Crystal record: MoCr2Tl12 (Cm)

The starting structure is that of MoAl4 (Cm), with the Mo on one of its sites replaced by Cr, and Al replaced by Tl.

Method
VASP relaxed the atoms and the lattice in PBE, with PBE PAW potentials (Cr_pv, Mo_pv, Tl_d), a 520 eV cutoff, Gaussian smearing of 0.1 eV and 5×5×5 k-points along the computed cell's own vectors. The spins are collinear and spin–orbit coupling is left out, so no moment has an orbital part. An atom's moment is the part within a sphere round it, so the atoms' moments needn't add up to the cell's. In a test, such moments on V to Ni lay typically 0.2 to 0.4 μB from measured ordered moments. In a test, a search of spin orders like the one below ended with antiparallel spins for three in four known antiferromagnets, and with parallel ones for seven in eight ferromagnets.

Computing times, on virtual CPUs of a shared server
Method | k-points | Work | Runs | Total CPU time
PBE (VASP) | 5×5×5 | 1 cell of 15 atoms, relaxed | 6 | 9.2 h
A total includes any relaxation, mostly from another method's geometry, and further runs for band edges, spin states, other properties or references, whose cells and meshes can differ.

The atoms moved far, or the cell changed much in shape, as it relaxed. So its bonds may not be those of the starting structure. The PBE formation energy is against the pure elements, each relaxed by the same method, and has no fitted corrections. In a test on known compounds, such values lay typically 0.05 eV per atom from measured enthalpies, and over 0.18 in one case of ten.

Structure
The crystal is monoclinic (Cm). Its 15-atom cell in fractional coordinates:
a, b, c = 12.533, 12.533, 5.92 Å; α, β, γ = 94.16°, 94.16°, 152.85°
Cr 0.3837 0.2186 0.2258
Cr 0.2186 0.3837 0.2258
Mo 0.1005 0.1005 0.0227
Tl 0.1701 0.1701 0.5419
Tl 0.6197 0.6197 0.0973
Tl 0.7933 0.6531 0.6518
Tl 0.6531 0.7933 0.6518
Tl 0.9544 0.6903 0.1962
Tl 0.6903 0.9544 0.1962
Tl 0.3938 0.1292 0.7439
Tl 0.1292 0.3938 0.7439
Tl 0.9931 0.564 0.7277
Tl 0.564 0.9931 0.7277
Tl 0.5318 0.1087 0.2319
Tl 0.1087 0.5318 0.2319

Spin moments in μB, in the same order of atoms:
PBE: 3.30 3.30 −1.38 0.01 0.01 −0.01 −0.01 0.00 0.00 0.00 0.00 0.00 0.00 −0.01 −0.01

Results
Property | Method and value
Net spin moment of the 15-atom cell | PBE gives 5.72 μB
Formation energy | PBE gives 0.323 eV/atom
Volume | PBE gives 26.91 Å³ per atom

In PBE the state given has antiparallel spins that don't cancel, and no gap or one of under 0.1 eV. Its spins started with sizes of 3 μB on Cr. The crystal was first relaxed from a start with parallel spins, and one other pattern of signs was then tried at that geometry. The first state is the one given. The other had antiparallel spins that cancel, and lay 214 meV per atom of Cr above it. An order that wasn't tried may lie lower. The relaxation kept the symmetry of the atoms and their starting spins. Any distortions of under 0.02 Å were then averaged out.

As the formation energy is positive, the crystal is unstable against its elements in this method.